Relaxed structures: ScHfZr6

One point defect at a time was put into ScHfZr6: Zr-on-Sc antisite; Hf-on-Sc antisite; Sc interstitial. The perfect cell has 32 atoms. Its lattice was held, and the atoms relaxed.

A neutral Zr-on-Sc antisite in ScHfZr6 (Amm2), 32-atom cell, relaxed in r2SCAN:
{"group": "Cmm2", "cell": {"a": 10.23, "b": 13.005, "c": 11.245}, "sites": [["Hf", "2a", 0, 0, 0.5006], ["Hf", "2b", 0, 0.5, 0.5006], ["Hf", "4e", 0, 0.2493, 0.0003], ["Sc", "2b", 0, 0.5, 0.0002], ["Sc", "4e", 0, 0.2496, 0.5003], ["Zr", "2a", 0, 0, 0], ["Zr", "4c", 0.25, 0.25, 0.1662], ["Zr", "4c", 0.25, 0.25, 0.6686], ["Zr", "4d", 0.2495, 0, 0.6661], ["Zr", "4d", 0.2498, 0.5, 0.1679], ["Zr", "4e", 0, 0.125, 0.25], ["Zr", "4e", 0, 0.1251, 0.7506], ["Zr", "4e", 0, 0.3742, 0.2497], ["Zr", "4e", 0, 0.3757, 0.7491], ["Zr", "8f", 0.2495, 0.3739, 0.9174], ["Zr", "8f", 0.2498, 0.3766, 0.4172]]}

A neutral Zr-on-Sc antisite in ScHfZr6 (Amm2), 32-atom cell, relaxed in PBEsol:
{"group": "Cmm2", "cell": {"a": 10.123, "b": 12.786, "c": 11.06}, "sites": [["Hf", "2a", 0, 0, 0.5004], ["Hf", "2b", 0, 0.5, 0.5002], ["Hf", "4e", 0, 0.2492, 0.0003], ["Sc", "2b", 0, 0.5, 0.0002], ["Sc", "4e", 0, 0.2497, 0.5005], ["Zr", "2a", 0, 0, 0.0001], ["Zr", "4c", 0.25, 0.25, 0.1663], ["Zr", "4c", 0.25, 0.25, 0.6685], ["Zr", "4d", 0.2495, 0.5, 0.1676], ["Zr", "4d", 0.2496, 0, 0.666], ["Zr", "4e", 0, 0.1248, 0.2502], ["Zr", "4e", 0, 0.1251, 0.751], ["Zr", "4e", 0, 0.3742, 0.2503], ["Zr", "4e", 0, 0.3755, 0.7494], ["Zr", "8f", 0.2494, 0.3741, 0.9171], ["Zr", "8f", 0.2499, 0.3764, 0.4171]]}

A neutral Hf-on-Sc antisite in ScHfZr6 (Amm2), 32-atom cell, relaxed in r2SCAN:
{"group": "Cmm2", "cell": {"a": 10.23, "b": 13.005, "c": 11.245}, "sites": [["Hf", "2a", 0, 0, 0.5004], ["Hf", "2a", 0, 0, 0.9999], ["Hf", "2b", 0, 0.5, 0.5004], ["Hf", "4e", 0, 0.2486, 0.0003], ["Sc", "2b", 0, 0.5, 0.0003], ["Sc", "4e", 0, 0.2496, 0.5002], ["Zr", "4c", 0.25, 0.25, 0.1666], ["Zr", "4c", 0.25, 0.25, 0.6689], ["Zr", "4d", 0.2493, 0, 0.1672], ["Zr", "4d", 0.2497, 0, 0.6658], ["Zr", "4e", 0, 0.1246, 0.7512], ["Zr", "4e", 0, 0.1247, 0.2492], ["Zr", "4e", 0, 0.3744, 0.2496], ["Zr", "4e", 0, 0.3756, 0.7494], ["Zr", "8f", 0.2498, 0.1257, 0.9178], ["Zr", "8f", 0.2499, 0.3767, 0.4171]]}

A neutral Hf-on-Sc antisite in ScHfZr6 (Amm2), 32-atom cell, relaxed in PBEsol:
{"group": "Cmm2", "cell": {"a": 10.123, "b": 12.786, "c": 11.06}, "sites": [["Hf", "2a", 0, 0, 0], ["Hf", "2a", 0, 0, 0.5002], ["Hf", "2b", 0, 0.5, 0.5001], ["Hf", "4e", 0, 0.2487, 0.0003], ["Sc", "2b", 0, 0.5, 0.0003], ["Sc", "4e", 0, 0.2497, 0.5005], ["Zr", "4c", 0.25, 0.25, 0.1666], ["Zr", "4c", 0.25, 0.25, 0.6687], ["Zr", "4d", 0.2497, 0, 0.1671], ["Zr", "4d", 0.2498, 0, 0.6657], ["Zr", "4e", 0, 0.1246, 0.2495], ["Zr", "4e", 0, 0.1247, 0.7515], ["Zr", "4e", 0, 0.3744, 0.2501], ["Zr", "4e", 0, 0.3754, 0.7496], ["Zr", "8f", 0.2499, 0.1256, 0.9174], ["Zr", "8f", 0.25, 0.3764, 0.417]]}

A neutral Sc interstitial in ScHfZr6 (Amm2), 32-atom cell, relaxed in r2SCAN:
33
Lattice="-5.1152 6.5024 0 5.1152 6.5024 0 0 0 -11.245" pbc="T T T"
Zr -2.907 4.594 -10.441
Zr 2.562 4.871 -10.415
Zr 2.562 8.134 -10.415
Zr -2.907 8.411 -10.441
Sc -1.155 6.502 -9.346
Zr 0.011 1.57 -8.3
Zr 0.389 4.515 -8.322
Zr 0.389 8.49 -8.322
Zr 0.011 11.435 -8.3
Zr -2.33 3.521 -7.533
Zr 2.562 6.502 -7.45
Zr -2.33 9.484 -7.533
Zr -2.782 6.502 -7.117
Hf -0.071 6.502 -5.759
Sc 0.087 3.194 -5.588
Sc 0.087 9.811 -5.588
Hf 5 6.502 -5.435
Zr 2.549 4.862 -4.757
Zr 2.549 8.143 -4.757
Zr -2.58 4.931 -4.597
Zr -2.58 8.074 -4.597
Zr -0.027 4.902 -2.923
Zr -0.027 8.103 -2.923
Zr -0.022 1.671 -2.739
Zr -0.022 11.334 -2.739
Zr 2.634 6.502 -2.069
Zr 2.442 3.314 -1.883
Zr 2.442 9.691 -1.883
Zr -2.495 6.502 -1.77
Sc 0.236 6.502 -0.396
Hf -0.198 3.473 -0.023
Sc 5.058 6.502 -0.043
Hf -0.198 9.532 -0.023

A neutral Sc interstitial in ScHfZr6 (Amm2), 32-atom cell, relaxed in PBEsol:
33
Lattice="-5.0617 6.393 0 5.0617 6.393 0 0 0 -11.0605" pbc="T T T"
Zr -2.886 4.51 -10.268
Zr -2.886 8.275 -10.268
Zr 2.526 4.809 -10.241
Zr 2.526 7.977 -10.241
Sc -1.171 6.393 -9.202
Zr 0.009 1.536 -8.176
Zr 0.394 4.453 -8.185
Zr 0.394 8.333 -8.185
Zr 0.009 11.25 -8.176
Zr -2.29 3.458 -7.404
Zr -2.29 9.328 -7.404
Zr 2.544 6.393 -7.335
Zr -2.75 6.393 -6.987
Hf -0.063 6.393 -5.661
Sc 0.09 3.132 -5.492
Sc 0.09 9.654 -5.492
Hf 4.944 6.393 -5.327
Zr 2.517 4.775 -4.685
Zr 2.517 8.011 -4.685
Zr -2.55 4.841 -4.502
Zr -2.55 7.945 -4.502
Zr -0.018 4.821 -2.886
Zr -0.018 7.965 -2.886
Zr -0.017 1.649 -2.69
Zr -0.017 11.137 -2.69
Zr 2.618 6.393 -2.051
Zr 2.414 3.265 -1.863
Zr 2.414 9.521 -1.863
Zr -2.468 6.393 -1.743
Sc 0.232 6.393 -0.397
Hf -0.21 3.413 -0.02
Sc 5.006 6.393 -0.035
Hf -0.21 9.372 -0.02
